Crystal record: AlB3N2P2 (Pmm2)

The starting structure is that of BN (P-6m2), with 1/4 of the B replaced by Al and 1/2 of the N replaced by P in one ordered arrangement.

Method
PBE+D3(BJ): plane-wave DFT (our DFT code), gave the structure
HSE06: hybrid DFT (our DFT code), at the PBE+D3(BJ) geometry
r2SCAN+rVV10: meta-GGA DFT (VASP), at the PBE+D3(BJ) geometry

Computing times, on virtual CPUs of a shared Intel Xeon (Granite Rapids) server
Method | k-points | One run
PBE+D3(BJ) (our DFT code) | 9×5×5 | 28 s on 1 CPU
r2SCAN+rVV10 (VASP) | 9×5×5 | not given
HSE06 (our DFT code) | 5×3×3 | 42 s on 1 CPU
One run is the wall time to compute the 8-atom cell from scratch, at fixed geometry with those k-points, plus any analysis of its bands, orbitals and charges, which differs between methods.

A machine-learned potential finds that this structure, once disturbed, distorts and gains at least 185 meV per atom. The formation energy's elemental references include orthorhombic P. In PBE+D3(BJ), the conduction edge lies off the points of symmetry and was only roughly located, which at times puts the electron mass 10% or more off. In PBE+D3(BJ), the valence edge lies off the points of symmetry and was only roughly located, which at times puts the hole mass 10% or more off.

Properties
Property | PBE+D3(BJ) | HSE06 | r2SCAN+rVV10
Band gap (eV) | 0.56 | 1.08 | 0.75
Formation energy (eV/atom) | −0.186 | n/a | n/a
Volume per atom (Å³) | 12.66 | n/a | n/a
Harmonic-mean electron mass (m_e) | 0.505 | n/a | 0.477
Harmonic-mean hole mass (m_e) | 0.35 | n/a | 0.37

In PBE+D3(BJ) the gap is indirect; the valence edge is mainly P p. The tight-binding model GFN1-xTB has no result, as it relaxes the crystal to another structure.

Structure
Orthorhombic, Pmm2 (No. 25), with a = 3.050 Å, b = 6.224 Å, c = 5.336 Å
B 1d (1/2, 1/2, 0.980), 1c (1/2, 0, 0.444), 1b (0, 1/2, 0.388)
N 1c (1/2, 0, 0.703), 1d (1/2, 1/2, 0.258)
Al 1a (0, 0, 0.859)
P 1a (0, 0, 0.263), 1b (0, 1/2, 0.772)

Al has 2 N at 1.74 and 1 P at 2.16 Å.